Relaxed structures: Cs2RbInF6

A uniaxial stress strained Cs2RbInF6 along [111]. Positive strain is tensile. Indices refer to the conventional cell of the ordered crystal (Fm-3m). The atoms and the rest of the lattice relaxed, so that the only stress is the imposed one.

Cs2RbInF6 (Fm-3m), -1.5% uniaxial strain along [111], relaxed in PBEsol:
{"group": "R-3m", "cell": {"a": 6.714, "c": 16.096}, "sites": [["Cs", "6c", 0, 0, 0.2482], ["F", "18h", 0.0412, 0.5206, 0.7415], ["In", "3a", 0, 0, 0], ["Rb", "3b", 0, 0, 0.5]]}

Cs2RbInF6 (Fm-3m), -3% uniaxial strain along [111], relaxed in PBEsol:
{"group": "R-3m", "cell": {"a": 6.755, "c": 15.851}, "sites": [["Cs", "6c", 0, 0, 0.2476], ["F", "18h", 0.0429, 0.5215, 0.7425], ["In", "3a", 0, 0, 0], ["Rb", "3b", 0, 0, 0.5]]}

Cs2RbInF6 (Fm-3m), -4.5% uniaxial strain along [111], relaxed in PBEsol:
{"group": "R-3m", "cell": {"a": 6.795, "c": 15.606}, "sites": [["Cs", "6c", 0, 0, 0.2476], ["F", "18h", 0.0443, 0.5222, 0.7435], ["In", "3a", 0, 0, 0], ["Rb", "3b", 0, 0, 0.5]]}

Cs2RbInF6 (Fm-3m), -4.5% uniaxial strain along [111], other dimensions held, relaxed in PBEsol:
{"group": "R-3m", "cell": {"a": 6.671, "c": 15.606}, "sites": [["Cs", "6c", 0, 0, 0.2491], ["F", "18h", 0.0404, 0.5202, 0.743], ["In", "3a", 0, 0, 0], ["Rb", "3b", 0, 0, 0.5]]}
